Relaxed structures: Nb5Mo4Fe

Films of Nb5Mo4Fe were cut with (110) or (101) faces. Each has the bulk's composition, and bare surfaces. Indices refer to the conventional cell of the ordered crystal (P4/mmm). On the cubic axes of the simpler crystal in which Fe and Mo aren't told apart, (110) is of the type {110} and (101) is of the type {510}. The in-plane lattice was held at the bulk's, and all atoms relaxed.

The (110) surface of Nb5Mo4Fe (P4/mmm), 9.0 Å film, spin-polarized, relaxed in PBEsol:
40
Lattice="15.7344 0 0 0 4.4888 0 0 0 19.7332" pbc="T T F"
Mo 1.576 0 6.531
Mo 14.158 0 6.531
Nb 0 2.244 6.518
Nb 3.198 2.244 6.534
Nb 12.536 2.244 6.534
Mo 4.767 0 6.561
Mo 10.968 0 6.561
Nb 6.351 2.244 6.616
Nb 9.383 2.244 6.616
Fe 7.867 0 6.843
Nb 0 0 8.729
Nb 3.195 0 8.726
Nb 12.54 0 8.726
Mo 1.591 2.244 8.718
Mo 4.791 2.244 8.736
Mo 10.944 2.244 8.736
Mo 14.143 2.244 8.718
Nb 6.376 0 8.756
Nb 9.359 0 8.756
Fe 7.867 2.244 8.771
Mo 1.591 0 11.015
Mo 4.791 0 10.997
Fe 7.867 0 10.962
Mo 10.944 0 10.997
Mo 14.143 0 11.015
Nb 0 2.244 11.005
Nb 3.195 2.244 11.007
Nb 6.376 2.244 10.977
Nb 9.359 2.244 10.977
Nb 12.54 2.244 11.007
Fe 7.867 2.244 12.89
Nb 6.351 0 13.117
Nb 9.383 0 13.117
Nb 0 0 13.215
Nb 3.198 0 13.199
Nb 12.536 0 13.199
Mo 1.576 2.244 13.202
Mo 4.767 2.244 13.172
Mo 10.968 2.244 13.172
Mo 14.158 2.244 13.202

The (101) surface of Nb5Mo4Fe (P4/mmm), 9.3 Å film, spin-polarized, relaxed in PBEsol:
30
Lattice="16.0513 0 0 0 3.174 0 0 0 21.7469" pbc="T T F"
Mo 1.184 1.587 6.678
Nb 8.712 0 6.818
Nb 12.209 0 7.309
Mo 4.649 1.587 7.293
Nb 15.496 0 7.687
Fe 7.512 1.587 7.967
Nb 2.544 0 8.313
Mo 10.394 1.587 8.402
Mo 13.529 1.587 8.943
Nb 5.647 0 8.957
Mo 0.603 1.587 9.597
Nb 8.566 0 9.775
Mo 3.741 1.587 10.187
Nb 11.663 0 10.287
Nb 14.796 0 10.873
Fe 6.77 1.587 10.873
Nb 1.878 0 11.459
Mo 9.8 1.587 11.56
Nb 4.975 0 11.972
Mo 12.938 1.587 12.149
Nb 7.894 0 12.79
Mo 0.012 1.587 12.804
Mo 3.147 1.587 13.345
Nb 10.997 0 13.434
Fe 6.029 1.587 13.779
Nb 14.096 0 14.06
Nb 1.332 0 14.437
Mo 8.892 1.587 14.454
Nb 4.829 0 14.929
Mo 12.357 1.587 15.069
